Magnetic moments of Sm2NiB2C2 (Ibam)

The starting structure is that of Dy2FeC4 (Ibam), with Dy replaced by Sm, Fe replaced by Ni, and the C on one of its sites replaced by B.

VASP relaxed the atoms and the lattice in PBE, with PBE PAW potentials (B, C, Ni_pv, Sm_3), a 520 eV cutoff, Gaussian smearing of 0.1 eV and 6×6×6 k-points along the computed cell's own vectors. The spins are collinear and spin–orbit coupling is left out, so no moment has an orbital part. An atom's moment is the part within a sphere round it, so the atoms' moments needn't add up to the cell's.

Computing times, on virtual CPUs of a shared Intel Xeon server
Method | k-points | Work | Runs | Total CPU time
PBE (VASP) | 6×6×6 | 1 cell of 14 atoms, relaxed | 6 | 6.2 h
A total includes any relaxation, mostly from another method's geometry, and further runs for band edges, spin states, other properties or references, whose cells and meshes can differ.

The 4f electrons of Sm are frozen in the core, as in Sm³⁺, so no computed moment includes theirs. By Hund's rules the free ion has 0.71 μB, from spin and orbit together, and a crystal's field can lower that. The PBE formation energy is against the pure elements, each relaxed by the same method, and has no fitted corrections. In a test on known compounds, such values lay typically 0.05 eV per atom from measured enthalpies, and over 0.18 in one case of ten. It doesn't show whether the crystal is stable against other compounds.

Property | Method and value
Net spin moment of the 14-atom cell, without the 4f electrons of Sm | PBE gives 0.00 μB
Formation energy | PBE gives −0.296 eV/atom
Volume | PBE gives 14.71 Å³ per atom

In PBE the state given has no atom with a moment of 0.1 μB or more, and no gap or one of under 0.1 eV. Its spins started with sizes of 1.5 μB on Ni. The crystal was first relaxed from a start with parallel spins, and two other patterns of signs were then tried at that geometry. Both ended with much the same moments as the first. An order that wasn't tried may lie lower. The relaxation kept the symmetry of the atoms and their starting spins. Any distortions of under 0.02 Å were then averaged out.

The crystal is orthorhombic, Ibam (No. 72), with a = 7.668 Å, b = 10.441 Å, c = 5.145 Å. These and the sites are of the conventional cell, and the computed one has 14 atoms.

Element | Site | Position | Spin moment in PBE, without the 4f electrons of Sm (μB)
B | 8j | 0.1633, 0.0846, 0 | 0.00
C | 8j | 0.3405, 0.1325, 0 | 0.00
Ni | 4a | 0, 0, 1/4 | 0.00
Sm | 8j | 0.1652, 0.3593, 0 | 0.00